Relaxed structures: In4PAs3

One point defect at a time was put into In4PAs3: As-on-P antisite; As vacancy (site 1 of 3); As vacancy (site 2 of 3). The perfect cell has 32 atoms. Its lattice was held, and the atoms relaxed.

In4PAs3 (Pmn21), relaxed in r2SCAN:
{"group": "Pmn2_1", "cell": {"a": 4.285, "b": 17.145, "c": 6.049}, "sites": [["As", "2a", 0, 0.0631, 0.9993], ["As", "2a", 0, 0.3172, 0.0006], ["As", "2a", 0, 0.8094, 0.9995], ["In", "2a", 0, 0.1899, 0.2465], ["In", "2a", 0, 0.4414, 0.2606], ["In", "2a", 0, 0.6821, 0.2461], ["In", "2a", 0, 0.9362, 0.2471], ["P", "2a", 0, 0.56, 0.0003]]}

A neutral As-on-P antisite in In4PAs3 (Pmn21), 32-atom cell, relaxed in r2SCAN:
32
Lattice="-4.2851 0 -6.0488 4.2851 0 -6.0488 0 -17.1453 0" pbc="T T T"
As 0 -16.062 -12.092
As 0 -3.231 -12.093
As -2.142 -13.882 -9.072
As 2.142 -13.882 -9.072
P -2.141 -9.622 -9.073
P 2.141 -9.622 -9.073
As -2.14 -5.42 -9.075
As 2.14 -5.42 -9.075
As -2.142 -1.077 -9.071
As 2.142 -1.077 -9.071
In 0 -9.584 -7.62
In 0 -13.894 -7.543
In 0 -5.446 -7.532
In 0 -1.091 -7.547
As 0 -11.715 -6.053
P 0 -7.545 -6.052
As 0 -16.065 -6.046
As 0 -3.263 -6.046
In -2.1 -7.57 -4.563
In 2.1 -7.57 -4.563
In -2.143 -16.052 -4.523
In 2.143 -16.052 -4.523
In -2.145 -11.705 -4.519
In 2.145 -11.705 -4.519
In -2.144 -3.246 -4.521
In 2.144 -3.246 -4.521
In 0 -9.636 -1.594
In 0 -13.905 -1.498
In 0 -5.385 -1.508
In 0 -1.075 -1.502
As 0 -11.739 -0.003
As 0 -7.54 0

A neutral As-on-P antisite in In4PAs3 (Pmn21), 32-atom cell, relaxed in PBEsol:
32
Lattice="-4.2667 0 -6.0286 4.2667 0 -6.0286 0 -17.0911 0" pbc="T T T"
As 0 -16.01 -12.054
As 0 -3.223 -12.055
P -2.131 -9.59 -9.042
P 2.131 -9.59 -9.042
In 0 -9.551 -7.599
In 0 -13.846 -7.514
In 0 -5.436 -7.504
In 0 -1.09 -7.515
As 0 -16.013 -6.028
As 0 -11.673 -6.034
P 0 -7.525 -6.034
As 0 -3.257 -6.028
In -2.088 -7.551 -4.551
In 2.088 -7.551 -4.551
In -2.133 -15.998 -4.502
In 2.133 -15.998 -4.502
In -2.136 -11.661 -4.503
In 2.136 -11.661 -4.503
In -2.135 -3.24 -4.501
In 2.135 -3.24 -4.501
As -2.134 -13.834 -3.016
As 2.134 -13.834 -3.016
As -2.137 -5.407 -3.019
As 2.137 -5.407 -3.019
As -2.134 -1.074 -3.015
As 2.134 -1.074 -3.015
In 0 -9.603 -1.594
In 0 -13.857 -1.49
In 0 -5.371 -1.502
In 0 -1.072 -1.492
As 0 -11.698 -0.005
As 0 -7.518 0

A neutral As vacancy (site 1 of 3) in In4PAs3 (Pmn21), 32-atom cell, relaxed in r2SCAN:
31
Lattice="-4.2851 0 -6.0488 4.2851 0 -6.0488 0 -17.1453 0" pbc="T T T"
As 0.007 -3.254 -12.07
As -2.143 -1.062 -9.05
As 2.143 -0.832 -9.043
In 0.111 -14.022 -7.667
In 0.002 -9.624 -7.645
In -0.002 -5.45 -7.524
In -0.009 -1.052 -7.499
As 0.051 -11.823 -6.141
P 0.002 -7.58 -6.064
As -4.194 -16.024 -5.954
As -0.091 -16.024 -5.954
As -0.007 -3.254 -6.021
In 2.143 -16.062 -4.573
In -2.143 -11.915 -4.628
In -2.143 -7.622 -4.6
In 2.143 -7.584 -4.601
In 2.143 -11.737 -4.532
In 2.143 -3.239 -4.489
In -2.143 -3.116 -4.463
In -2.143 -15.45 -4.205
P -2.143 -9.765 -3.08
As 2.143 -13.91 -3.036
P 2.143 -9.636 -3.048
As -2.143 -5.417 -3.037
As 2.143 -5.448 -3.026
In -0.111 -14.022 -1.618
In -0.002 -9.624 -1.596
In 0.002 -5.45 -1.475
In 0.009 -1.052 -1.45
As -0.051 -11.823 -0.092
P -0.002 -7.58 -0.015

A neutral As vacancy (site 1 of 3) in In4PAs3 (Pmn21), 32-atom cell, relaxed in PBEsol:
31
Lattice="-4.2667 0 -6.0286 4.2667 0 -6.0286 0 -17.0911 0" pbc="T T T"
As 0.007 -3.245 -12.029
As -2.133 -1.054 -9.023
As 2.133 -0.807 -9.018
In 0.129 -13.986 -7.652
In 0 -9.594 -7.62
In -0.002 -5.439 -7.497
In -0.009 -1.048 -7.474
As 0.053 -11.792 -6.126
P 0.001 -7.561 -6.042
As -0.007 -3.245 -6.001
As -4.162 -15.974 -5.927
As -0.104 -15.974 -5.927
In 2.133 -16.005 -4.565
In -2.133 -11.88 -4.614
In -2.133 -7.606 -4.583
In 2.133 -7.565 -4.588
In 2.133 -11.7 -4.515
In 2.133 -3.228 -4.471
In -2.133 -3.097 -4.444
In -2.133 -15.361 -4.172
P -2.133 -9.742 -3.067
As 2.133 -13.865 -3.022
P 2.133 -9.606 -3.038
As -2.133 -5.399 -3.029
As 2.133 -5.435 -3.017
In -0.129 -13.986 -1.624
In 0 -9.594 -1.592
In 0.002 -5.439 -1.468
In 0.009 -1.048 -1.445
As -0.053 -11.792 -0.097
P -0.001 -7.561 -0.013

A neutral As vacancy (site 2 of 3) in In4PAs3 (Pmn21), 32-atom cell, relaxed in r2SCAN:
31
Lattice="-4.2851 0 -6.0488 4.2851 0 -6.0488 0 -17.1453 0" pbc="T T T"
P -2.144 -9.627 -9.064
P 2.144 -9.627 -9.064
In 0 -13.905 -7.574
In 0 -9.596 -7.606
In 0 -1.07 -7.571
In 0 -5.436 -7.524
As 0 -16.059 -6.05
As 0 -11.734 -6.047
P 0 -7.543 -6.045
As 0 -3.241 -6.049
In -2.264 -16.026 -4.647
In 2.264 -16.026 -4.647
In -2.139 -7.572 -4.583
In 2.139 -7.572 -4.583
In -2.141 -11.738 -4.496
In 2.141 -11.738 -4.496
In -2.144 -3.213 -4.512
In 2.144 -3.213 -4.512
As -2.112 -13.946 -3.006
As 2.112 -13.946 -3.006
As -2.142 -5.411 -3.024
As 2.142 -5.411 -3.024
As -2.141 -0.999 -3.041
As 2.141 -0.999 -3.041
In 0 -9.678 -1.541
In 0 -5.365 -1.463
In 0 -14.371 -1.361
In 0 -0.667 -1.447
As 0 -11.938 -0.015
P 0 -7.549 -0.006
As 0 -3.046 -0.03

A neutral As vacancy (site 2 of 3) in In4PAs3 (Pmn21), 32-atom cell, relaxed in PBEsol:
31
Lattice="-4.2667 0 -6.0286 4.2667 0 -6.0286 0 -17.0911 0" pbc="T T T"
P -2.135 -9.596 -9.032
P 2.135 -9.596 -9.032
In 0 -13.867 -7.551
In 0 -9.564 -7.582
In 0 -1.065 -7.551
In 0 -5.422 -7.494
As 0 -16.011 -6.026
As 0 -11.699 -6.031
P 0 -7.523 -6.023
As 0 -3.231 -6.029
In -2.279 -15.984 -4.65
In 2.279 -15.984 -4.65
In -2.13 -7.551 -4.568
In 2.13 -7.551 -4.568
In -2.131 -11.698 -4.481
In 2.131 -11.698 -4.481
In -2.133 -3.203 -4.492
In 2.133 -3.203 -4.492
As -2.104 -13.908 -3.006
As 2.104 -13.908 -3.006
As -2.132 -5.397 -3.011
As 2.132 -5.397 -3.011
As -2.122 -0.993 -3.027
As 2.122 -0.993 -3.027
In 0 -9.645 -1.536
In 0 -14.329 -1.363
In 0 -5.345 -1.45
In 0 -0.632 -1.415
As 0 -11.907 -0.019
P 0 -7.525 -0.004
As 0 -3.023 -0.027
